Relaxed structures: Sn6Se2Te3S

In Sn6Se2Te3S, every Sn atom was replaced by Zn, Ge, Cd or Hg. Each began in the structure of Sn6Se2Te3S, and the atoms and the lattice relaxed within its symmetry.

Sn6Se2Te3S (C2), relaxed in PBEsol (our DFT code):
{"group": "C2", "cell": {"a": 7.442, "b": 12.965, "c": 7.464, "beta": 109.77}, "sites": [["S", "2a", 0, 0.4164, 0], ["Se", "2a", 0, 0.7503, 0], ["Se", "2b", 0, 0.2398, 0.5], ["Sn", "4c", 0.2346, 0.4086, 0.7584], ["Sn", "4c", 0.2364, 0.2601, 0.2389], ["Sn", "4c", 0.2401, 0.5885, 0.2419], ["Te", "2a", 0, 0.0744, 0], ["Te", "2b", 0, 0.5857, 0.5], ["Te", "2b", 0, 0.9192, 0.5]]}

Sn6Se2Te3S (C2), relaxed in r2SCAN (our DFT code):
{"group": "C2", "cell": {"a": 7.533, "b": 13.541, "c": 7.56, "beta": 110.3}, "sites": [["S", "2a", 0, 0.3965, 0], ["Se", "2a", 0, 0.7437, 0], ["Se", "2b", 0, 0.2349, 0.5], ["Sn", "4c", 0.2383, 0.2654, 0.2303], ["Sn", "4c", 0.2391, 0.4172, 0.7578], ["Sn", "4c", 0.2499, 0.6002, 0.2544], ["Te", "2a", 0, 0.0702, 0], ["Te", "2b", 0, 0.5755, 0.5], ["Te", "2b", 0, 0.9137, 0.5]]}

Sn6Se2Te3S (C2), relaxed in rev-vdW-DF2 (CP2K):
{"group": "C2", "cell": {"a": 7.637, "b": 13.575, "c": 7.655, "beta": 110.07}, "sites": [["S", "2a", 0, 0.4036, 0], ["Se", "2a", 0, 0.7435, 0], ["Se", "2b", 0, 0.2362, 0.5], ["Sn", "4c", 0.237, 0.265, 0.2341], ["Sn", "4c", 0.2378, 0.4159, 0.7575], ["Sn", "4c", 0.2467, 0.5968, 0.2497], ["Te", "2a", 0, 0.0704, 0], ["Te", "2b", 0, 0.5774, 0.5], ["Te", "2b", 0, 0.9133, 0.5]]}

Zn6Se2Te3S (C2), relaxed in r2SCAN (our DFT code):
{"group": "C2", "cell": {"a": 6.75, "b": 12.026, "c": 6.717, "beta": 110.37}, "sites": [["S", "2b", 0, 0.929, 0.5], ["Se", "2a", 0, 0.7358, 0], ["Se", "2b", 0, 0.2607, 0.5], ["Te", "2a", 0, 0.0548, 0], ["Te", "2a", 0, 0.4027, 0], ["Te", "2b", 0, 0.6064, 0.5], ["Zn", "4c", 0.2162, 0.7739, 0.7324], ["Zn", "4c", 0.22, 0.891, 0.2509], ["Zn", "4c", 0.2281, 0.0904, 0.7382]]}

Zn6Se2Te3S (C2), relaxed in rev-vdW-DF2 (CP2K):
{"group": "C2", "cell": {"a": 6.805, "b": 12.054, "c": 6.791, "beta": 110.39}, "sites": [["S", "2b", 0, 0.9289, 0.5], ["Se", "2a", 0, 0.7384, 0], ["Se", "2b", 0, 0.2604, 0.5], ["Te", "2a", 0, 0.0608, 0], ["Te", "2a", 0, 0.4071, 0], ["Te", "2b", 0, 0.6031, 0.5], ["Zn", "4c", 0.2168, 0.8926, 0.2541], ["Zn", "4c", 0.2239, 0.7703, 0.7344], ["Zn", "4c", 0.2277, 0.0876, 0.7335]]}

Ge6Se2Te3S (C2), unstable to distortion according to a learned potential, relaxed in PBEsol (our DFT code):
{"group": "C2", "cell": {"a": 6.979, "b": 12.47, "c": 6.989, "beta": 110.15}, "sites": [["Ge", "4c", 0.2349, 0.2657, 0.2292], ["Ge", "4c", 0.239, 0.4169, 0.7573], ["Ge", "4c", 0.2494, 0.1002, 0.746], ["S", "2a", 0, 0.3981, 0], ["Se", "2a", 0, 0.7414, 0], ["Se", "2b", 0, 0.2371, 0.5], ["Te", "2a", 0, 0.0701, 0], ["Te", "2b", 0, 0.5748, 0.5], ["Te", "2b", 0, 0.9126, 0.5]]}

Ge6Se2Te3S (C2), unstable to distortion according to a learned potential, relaxed in r2SCAN (our DFT code):
{"group": "C2", "cell": {"a": 7.048, "b": 13.207, "c": 7.067, "beta": 111.52}, "sites": [["Ge", "4c", 0.2347, 0.2685, 0.2256], ["Ge", "4c", 0.2457, 0.425, 0.751], ["Ge", "4c", 0.25, 0.606, 0.2538], ["S", "2a", 0, 0.3875, 0], ["Se", "2a", 0, 0.7369, 0], ["Se", "2b", 0, 0.2313, 0.5], ["Te", "2a", 0, 0.0674, 0], ["Te", "2b", 0, 0.5702, 0.5], ["Te", "2b", 0, 0.9078, 0.5]]}

Ge6Se2Te3S (C2), unstable to distortion according to a learned potential, relaxed in rev-vdW-DF2 (CP2K):
{"group": "C2", "cell": {"a": 7.139, "b": 13.12, "c": 7.149, "beta": 110.88}, "sites": [["Ge", "4c", 0.2335, 0.2687, 0.2288], ["Ge", "4c", 0.2405, 0.4208, 0.7555], ["Ge", "4c", 0.249, 0.6039, 0.2522], ["S", "2a", 0, 0.395, 0], ["Se", "2a", 0, 0.7384, 0], ["Se", "2b", 0, 0.2342, 0.5], ["Te", "2a", 0, 0.0663, 0], ["Te", "2b", 0, 0.5711, 0.5], ["Te", "2b", 0, 0.908, 0.5]]}

Cd6Se2Te3S (C2), unstable to distortion according to a learned potential, relaxed in PBEsol (our DFT code):
{"group": "C2", "cell": {"a": 7.086, "b": 12.412, "c": 7.092, "beta": 110.12}, "sites": [["Cd", "4c", 0.2313, 0.4056, 0.7575], ["Cd", "4c", 0.2379, 0.2599, 0.2405], ["Cd", "4c", 0.2417, 0.5888, 0.2438], ["S", "2a", 0, 0.4014, 0], ["Se", "2a", 0, 0.7406, 0], ["Se", "2b", 0, 0.2582, 0.5], ["Te", "2a", 0, 0.0696, 0], ["Te", "2b", 0, 0.596, 0.5], ["Te", "2b", 0, 0.9256, 0.5]]}

Cd6Se2Te3S (C2), unstable to distortion according to a learned potential, relaxed in r2SCAN (our DFT code):
{"group": "C2", "cell": {"a": 7.153, "b": 12.669, "c": 7.194, "beta": 109.89}, "sites": [["Cd", "4c", 0.2312, 0.4061, 0.7629], ["Cd", "4c", 0.2438, 0.2593, 0.2421], ["Cd", "4c", 0.2455, 0.0957, 0.7458], ["S", "2a", 0, 0.3903, 0], ["Se", "2a", 0, 0.7357, 0], ["Se", "2b", 0, 0.2625, 0.5], ["Te", "2a", 0, 0.0651, 0], ["Te", "2b", 0, 0.5973, 0.5], ["Te", "2b", 0, 0.927, 0.5]]}

Cd6Se2Te3S (C2), unstable to distortion according to a learned potential, relaxed in rev-vdW-DF2 (CP2K):
{"group": "C2", "cell": {"a": 7.221, "b": 12.7, "c": 7.244, "beta": 110.14}, "sites": [["Cd", "4c", 0.2319, 0.4061, 0.7579], ["Cd", "4c", 0.2388, 0.2597, 0.2406], ["Cd", "4c", 0.2439, 0.5897, 0.2456], ["S", "2a", 0, 0.3979, 0], ["Se", "2a", 0, 0.7387, 0], ["Se", "2b", 0, 0.2602, 0.5], ["Te", "2a", 0, 0.0678, 0], ["Te", "2b", 0, 0.5977, 0.5], ["Te", "2b", 0, 0.9265, 0.5]]}

Hg6Se2Te3S (C2), unstable to distortion according to a learned potential, relaxed in rev-vdW-DF2 (CP2K):
{"group": "C2", "cell": {"a": 7.39, "b": 13.164, "c": 7.596, "beta": 114.65}, "sites": [["Hg", "4c", 0.2404, 0.9072, 0.2537], ["Hg", "4c", 0.2405, 0.7583, 0.7395], ["Hg", "4c", 0.2433, 0.0882, 0.7454], ["S", "2b", 0, 0.8813, 0.5], ["Se", "2a", 0, 0.7762, 0], ["Se", "2b", 0, 0.225, 0.5], ["Te", "2a", 0, 0.1151, 0], ["Te", "2a", 0, 0.4397, 0], ["Te", "2b", 0, 0.5553, 0.5]]}

Ge6Se2Te3S (C2), held on the lattice of Sn6Se2Te3S, relaxed in PBEsol (our DFT code):
{"group": "C2", "cell": {"a": 7.445, "b": 12.951, "c": 7.461, "beta": 109.75}, "sites": [["Ge", "4c", 0.2335, 0.2674, 0.2039], ["Ge", "4c", 0.2392, 0.1077, 0.7317], ["Ge", "4c", 0.2471, 0.9247, 0.2587], ["S", "2a", 0, 0.3839, 0], ["Se", "2a", 0, 0.7355, 0], ["Se", "2b", 0, 0.2345, 0.5], ["Te", "2a", 0, 0.0691, 0], ["Te", "2b", 0, 0.5688, 0.5], ["Te", "2b", 0, 0.9084, 0.5]]}

Ge6Se2Te3S (C2), held on the lattice of Sn6Se2Te3S, relaxed in r2SCAN (our DFT code):
{"group": "C2", "cell": {"a": 7.533, "b": 13.568, "c": 7.556, "beta": 110.34}, "sites": [["Ge", "4c", 0.233, 0.2673, 0.195], ["Ge", "4c", 0.2366, 0.9347, 0.2691], ["Ge", "4c", 0.2418, 0.1106, 0.7338], ["S", "2a", 0, 0.3742, 0], ["Se", "2a", 0, 0.7322, 0], ["Se", "2b", 0, 0.2257, 0.5], ["Te", "2a", 0, 0.0698, 0], ["Te", "2b", 0, 0.5683, 0.5], ["Te", "2b", 0, 0.9046, 0.5]]}

Ge6Se2Te3S (C2), held on the lattice of Sn6Se2Te3S, relaxed in rev-vdW-DF2 (CP2K):
{"group": "C2", "cell": {"a": 7.639, "b": 13.558, "c": 7.651, "beta": 110.04}, "sites": [["Ge", "4c", 0.2286, 0.2709, 0.21], ["Ge", "4c", 0.2453, 0.1104, 0.7396], ["Ge", "4c", 0.2469, 0.9278, 0.2588], ["S", "2a", 0, 0.3837, 0], ["Se", "2a", 0, 0.7325, 0], ["Se", "2b", 0, 0.2312, 0.5], ["Te", "2a", 0, 0.0652, 0], ["Te", "2b", 0, 0.5663, 0.5], ["Te", "2b", 0, 0.9028, 0.5]]}
